Relaxed structures: NaAg4Cl5

In NaAg4Cl5, every Cl atom was replaced by Br or I. Each began in the structure of NaAg4Cl5, and the atoms and the lattice relaxed within its symmetry.

NaAg4Cl5 (I4/mmm), relaxed in r2SCAN (our DFT code):
{"group": "I4/mmm", "cell": {"a": 3.929, "c": 27.77}, "sites": [["Ag", "4e", 0, 0, 0.2005], ["Ag", "4e", 0, 0, 0.3998], ["Cl", "2b", 0, 0, 0.5], ["Cl", "4e", 0, 0, 0.1008], ["Cl", "4e", 0, 0, 0.3], ["Na", "2a", 0, 0, 0]]}

NaAg4Cl5 (I4/mmm), relaxed in PBEsol+D3(BJ) (SIESTA):
{"group": "I4/mmm", "cell": {"a": 3.825, "c": 27.042}, "sites": [["Ag", "4e", 0, 0, 0.201], ["Ag", "4e", 0, 0, 0.4], ["Cl", "2b", 0, 0, 0.5], ["Cl", "4e", 0, 0, 0.1013], ["Cl", "4e", 0, 0, 0.3003], ["Na", "2a", 0, 0, 0]]}

NaAg4Br5 (I4/mmm), relaxed in PBEsol (our DFT code):
{"group": "I4/mmm", "cell": {"a": 4.042, "c": 28.512}, "sites": [["Ag", "4e", 0, 0, 0.2018], ["Ag", "4e", 0, 0, 0.3999], ["Br", "2b", 0, 0, 0.5], ["Br", "4e", 0, 0, 0.1032], ["Br", "4e", 0, 0, 0.3001], ["Na", "2a", 0, 0, 0]]}

NaAg4Br5 (I4/mmm), relaxed in PBEsol+D3(BJ) (SIESTA):
{"group": "I4/mmm", "cell": {"a": 3.988, "c": 28.242}, "sites": [["Ag", "4e", 0, 0, 0.2029], ["Ag", "4e", 0, 0, 0.4009], ["Br", "2b", 0, 0, 0.5], ["Br", "4e", 0, 0, 0.1029], ["Br", "4e", 0, 0, 0.3013], ["Na", "2a", 0, 0, 0]]}

NaAg4I5 (I4/mmm), unstable to distortion according to a learned potential, relaxed in PBEsol (our DFT code):
{"group": "I4/mmm", "cell": {"a": 4.285, "c": 30.154}, "sites": [["Ag", "4e", 0, 0, 0.2021], ["Ag", "4e", 0, 0, 0.3995], ["I", "2b", 0, 0, 0.5], ["I", "4e", 0, 0, 0.1045], ["I", "4e", 0, 0, 0.2997], ["Na", "2a", 0, 0, 0]]}

NaAg4I5 (I4/mmm), unstable to distortion according to a learned potential, relaxed in PBEsol+D3(BJ) (SIESTA):
{"group": "I4/mmm", "cell": {"a": 4.228, "c": 29.889}, "sites": [["Ag", "4e", 0, 0, 0.2026], ["Ag", "4e", 0, 0, 0.4006], ["I", "2b", 0, 0, 0.5], ["I", "4e", 0, 0, 0.1038], ["I", "4e", 0, 0, 0.3005], ["Na", "2a", 0, 0, 0]]}

NaAg4Br5 (I4/mmm), held on the lattice of NaAg4Cl5, relaxed in r2SCAN (our DFT code):
{"group": "I4/mmm", "cell": {"a": 3.929, "c": 27.773}, "sites": [["Ag", "4e", 0, 0, 0.2007], ["Ag", "4e", 0, 0, 0.4005], ["Br", "2b", 0, 0, 0.5], ["Br", "4e", 0, 0, 0.1005], ["Br", "4e", 0, 0, 0.3004], ["Na", "2a", 0, 0, 0]]}

NaAg4Br5 (I4/mmm), held on the lattice of NaAg4Cl5, relaxed in PBEsol (our DFT code):
{"group": "I4/mmm", "cell": {"a": 3.872, "c": 27.299}, "sites": [["Ag", "4e", 0, 0, 0.2015], ["Ag", "4e", 0, 0, 0.401], ["Br", "2b", 0, 0, 0.5], ["Br", "4e", 0, 0, 0.1016], ["Br", "4e", 0, 0, 0.3009], ["Na", "2a", 0, 0, 0]]}

NaAg4Br5 (I4/mmm), held on the lattice of NaAg4Cl5, relaxed in PBEsol+D3(BJ) (SIESTA):
{"group": "I4/mmm", "cell": {"a": 3.825, "c": 27.044}, "sites": [["Ag", "4e", 0, 0, 0.2017], ["Ag", "4e", 0, 0, 0.401], ["Br", "2b", 0, 0, 0.5], ["Br", "4e", 0, 0, 0.1012], ["Br", "4e", 0, 0, 0.3012], ["Na", "2a", 0, 0, 0]]}
